Relaxed structures: PbGe3Si

A uniaxial stress strained PbGe3Si along [010]. Positive strain is tensile. Indices refer to the conventional cell of the ordered crystal (Imm2). On the tetragonal axes of the simpler crystal in which Si and Ge aren't told apart, [010] is of the type <100>. The atoms and the rest of the lattice relaxed, so that the only stress is the imposed one.

PbGe3Si (Imm2), -3% uniaxial strain along [010], relaxed in r2SCAN:
{"group": "Imm2", "cell": {"a": 4.014, "b": 4.157, "c": 30.053}, "sites": [["Ge", "2a", 0, 0, 0.0009], ["Ge", "2a", 0, 0, 0.7937], ["Ge", "2b", 0, 0.5, 0.0463], ["Ge", "2b", 0, 0.5, 0.4533], ["Ge", "2b", 0, 0.5, 0.6608], ["Ge", "2b", 0, 0.5, 0.839], ["Pb", "2a", 0, 0, 0.3975], ["Pb", "2a", 0, 0, 0.6048], ["Si", "2a", 0, 0, 0.2059], ["Si", "2b", 0, 0.5, 0.2479]]}

PbGe3Si (Imm2), -3% uniaxial strain along [010], relaxed in PBEsol:
{"group": "Imm2", "cell": {"a": 4.01, "b": 4.167, "c": 30.011}, "sites": [["Ge", "2a", 0, 0, 0.0011], ["Ge", "2a", 0, 0, 0.7934], ["Ge", "2b", 0, 0.5, 0.0462], ["Ge", "2b", 0, 0.5, 0.453], ["Ge", "2b", 0, 0.5, 0.6612], ["Ge", "2b", 0, 0.5, 0.8384], ["Pb", "2a", 0, 0, 0.3974], ["Pb", "2a", 0, 0, 0.6054], ["Si", "2a", 0, 0, 0.2064], ["Si", "2b", 0, 0.5, 0.2476]]}

PbGe3Si (Imm2), -3% uniaxial strain along [010], relaxed in HSE06:
{"group": "Imm2", "cell": {"a": 4.018, "b": 4.15, "c": 29.974}, "sites": [["Ge", "2a", 0, 0, 0.0008], ["Ge", "2a", 0, 0, 0.7939], ["Ge", "2b", 0, 0.5, 0.0466], ["Ge", "2b", 0, 0.5, 0.4531], ["Ge", "2b", 0, 0.5, 0.6603], ["Ge", "2b", 0, 0.5, 0.8396], ["Pb", "2a", 0, 0, 0.3975], ["Pb", "2a", 0, 0, 0.6045], ["Si", "2a", 0, 0, 0.2057], ["Si", "2b", 0, 0.5, 0.248]]}

PbGe3Si (Imm2), -1.5% uniaxial strain along [010], relaxed in r2SCAN:
{"group": "Imm2", "cell": {"a": 4.076, "b": 4.146, "c": 29.892}, "sites": [["Ge", "2a", 0, 0, 0.0006], ["Ge", "2a", 0, 0, 0.7935], ["Ge", "2b", 0, 0.5, 0.0466], ["Ge", "2b", 0, 0.5, 0.4535], ["Ge", "2b", 0, 0.5, 0.6609], ["Ge", "2b", 0, 0.5, 0.8395], ["Pb", "2a", 0, 0, 0.3972], ["Pb", "2a", 0, 0, 0.6043], ["Si", "2a", 0, 0, 0.2057], ["Si", "2b", 0, 0.5, 0.2481]]}

PbGe3Si (Imm2), -1.5% uniaxial strain along [010], relaxed in PBEsol:
{"group": "Imm2", "cell": {"a": 4.072, "b": 4.148, "c": 29.839}, "sites": [["Ge", "2a", 0, 0, 0.0467], ["Ge", "2a", 0, 0, 0.4534], ["Ge", "2a", 0, 0, 0.6614], ["Ge", "2a", 0, 0, 0.8389], ["Ge", "2b", 0, 0.5, 0.0008], ["Ge", "2b", 0, 0.5, 0.7931], ["Pb", "2b", 0, 0.5, 0.397], ["Pb", "2b", 0, 0.5, 0.6048], ["Si", "2a", 0, 0, 0.2478], ["Si", "2b", 0, 0.5, 0.2061]]}

PbGe3Si (Imm2), -1.5% uniaxial strain along [010], relaxed in HSE06:
{"group": "Imm2", "cell": {"a": 4.08, "b": 4.144, "c": 29.8}, "sites": [["Ge", "2a", 0, 0, 0.0469], ["Ge", "2a", 0, 0, 0.4534], ["Ge", "2a", 0, 0, 0.6605], ["Ge", "2a", 0, 0, 0.8399], ["Ge", "2b", 0, 0.5, 0.0006], ["Ge", "2b", 0, 0.5, 0.7936], ["Pb", "2b", 0, 0.5, 0.3972], ["Pb", "2b", 0, 0.5, 0.6042], ["Si", "2a", 0, 0, 0.2482], ["Si", "2b", 0, 0.5, 0.2055]]}

PbGe3Si (Imm2), +1.5% uniaxial strain along [010], relaxed in r2SCAN:
{"group": "Imm2", "cell": {"a": 4.124, "b": 4.2, "c": 29.605}, "sites": [["Ge", "2a", 0, 0, 0.207], ["Ge", "2a", 0, 0, 0.9998], ["Ge", "2b", 0, 0.5, 0.0458], ["Ge", "2b", 0, 0.5, 0.4527], ["Ge", "2b", 0, 0.5, 0.66], ["Ge", "2b", 0, 0.5, 0.8385], ["Pb", "2a", 0, 0, 0.3964], ["Pb", "2a", 0, 0, 0.6036], ["Si", "2a", 0, 0, 0.7948], ["Si", "2b", 0, 0.5, 0.2515]]}

PbGe3Si (Imm2), +1.5% uniaxial strain along [010], relaxed in PBEsol:
{"group": "Imm2", "cell": {"a": 4.113, "b": 4.196, "c": 29.549}, "sites": [["Ge", "2a", 0, 0, 0.0458], ["Ge", "2a", 0, 0, 0.4524], ["Ge", "2a", 0, 0, 0.6604], ["Ge", "2a", 0, 0, 0.8379], ["Ge", "2b", 0, 0.5, 0.2075], ["Ge", "2b", 0, 0.5, 0.9998], ["Pb", "2b", 0, 0.5, 0.3961], ["Pb", "2b", 0, 0.5, 0.6039], ["Si", "2a", 0, 0, 0.2516], ["Si", "2b", 0, 0.5, 0.7945]]}

PbGe3Si (Imm2), +1.5% uniaxial strain along [010], relaxed in HSE06:
{"group": "Imm2", "cell": {"a": 4.132, "b": 4.204, "c": 29.484}, "sites": [["Ge", "2a", 0, 0, 0.2069], ["Ge", "2a", 0, 0, 0.9998], ["Ge", "2b", 0, 0.5, 0.0461], ["Ge", "2b", 0, 0.5, 0.4525], ["Ge", "2b", 0, 0.5, 0.6596], ["Ge", "2b", 0, 0.5, 0.8389], ["Pb", "2a", 0, 0, 0.3964], ["Pb", "2a", 0, 0, 0.6035], ["Si", "2a", 0, 0, 0.7949], ["Si", "2b", 0, 0.5, 0.2515]]}

PbGe3Si (Imm2), +3% uniaxial strain along [010], relaxed in r2SCAN:
{"group": "Imm2", "cell": {"a": 4.114, "b": 4.262, "c": 29.449}, "sites": [["Ge", "2a", 0, 0, 0], ["Ge", "2a", 0, 0, 0.2074], ["Ge", "2b", 0, 0.5, 0.0455], ["Ge", "2b", 0, 0.5, 0.4523], ["Ge", "2b", 0, 0.5, 0.6598], ["Ge", "2b", 0, 0.5, 0.8381], ["Pb", "2a", 0, 0, 0.3966], ["Pb", "2a", 0, 0, 0.604], ["Si", "2a", 0, 0, 0.7949], ["Si", "2b", 0, 0.5, 0.2513]]}

PbGe3Si (Imm2), +3% uniaxial strain along [010], relaxed in PBEsol:
{"group": "Imm2", "cell": {"a": 4.093, "b": 4.258, "c": 29.408}, "sites": [["Ge", "2a", 0, 0, 0.0001], ["Ge", "2a", 0, 0, 0.2081], ["Ge", "2b", 0, 0.5, 0.0453], ["Ge", "2b", 0, 0.5, 0.4519], ["Ge", "2b", 0, 0.5, 0.6602], ["Ge", "2b", 0, 0.5, 0.8372], ["Pb", "2a", 0, 0, 0.3964], ["Pb", "2a", 0, 0, 0.6046], ["Si", "2a", 0, 0, 0.7948], ["Si", "2b", 0, 0.5, 0.2514]]}

PbGe3Si (Imm2), +3% uniaxial strain along [010], relaxed in HSE06:
{"group": "Imm2", "cell": {"a": 4.127, "b": 4.266, "c": 29.337}, "sites": [["Ge", "2a", 0, 0, 0.2072], ["Ge", "2a", 0, 0, 0.9999], ["Ge", "2b", 0, 0.5, 0.0459], ["Ge", "2b", 0, 0.5, 0.4522], ["Ge", "2b", 0, 0.5, 0.6594], ["Ge", "2b", 0, 0.5, 0.8386], ["Pb", "2a", 0, 0, 0.3966], ["Pb", "2a", 0, 0, 0.6038], ["Si", "2a", 0, 0, 0.795], ["Si", "2b", 0, 0.5, 0.2514]]}

PbGe3Si (Imm2), +3% uniaxial strain along [010], other dimensions held, relaxed in r2SCAN:
{"group": "Imm2", "cell": {"a": 4.135, "b": 4.262, "c": 29.749}, "sites": [["Ge", "2a", 0, 0, 0.2072], ["Ge", "2a", 0, 0, 0], ["Ge", "2b", 0, 0.5, 0.0456], ["Ge", "2b", 0, 0.5, 0.4524], ["Ge", "2b", 0, 0.5, 0.6598], ["Ge", "2b", 0, 0.5, 0.8382], ["Pb", "2a", 0, 0, 0.3966], ["Pb", "2a", 0, 0, 0.6039], ["Si", "2a", 0, 0, 0.7948], ["Si", "2b", 0, 0.5, 0.2514]]}

PbGe3Si (Imm2), +3% uniaxial strain along [010], other dimensions held, relaxed in PBEsol:
{"group": "Imm2", "cell": {"a": 4.129, "b": 4.258, "c": 29.694}, "sites": [["Ge", "2a", 0, 0, 0.2077], ["Ge", "2a", 0, 0, 0], ["Ge", "2b", 0, 0.5, 0.0455], ["Ge", "2b", 0, 0.5, 0.4522], ["Ge", "2b", 0, 0.5, 0.6603], ["Ge", "2b", 0, 0.5, 0.8376], ["Pb", "2a", 0, 0, 0.3963], ["Pb", "2a", 0, 0, 0.6043], ["Si", "2a", 0, 0, 0.7947], ["Si", "2b", 0, 0.5, 0.2515]]}

PbGe3Si (Imm2), +3% uniaxial strain along [010], other dimensions held, relaxed in HSE06:
{"group": "Imm2", "cell": {"a": 4.137, "b": 4.266, "c": 29.637}, "sites": [["Ge", "2a", 0, 0, 0.2071], ["Ge", "2a", 0, 0, 0.9999], ["Ge", "2b", 0, 0.5, 0.0459], ["Ge", "2b", 0, 0.5, 0.4522], ["Ge", "2b", 0, 0.5, 0.6594], ["Ge", "2b", 0, 0.5, 0.8387], ["Pb", "2a", 0, 0, 0.3966], ["Pb", "2a", 0, 0, 0.6038], ["Si", "2a", 0, 0, 0.795], ["Si", "2b", 0, 0.5, 0.2514]]}
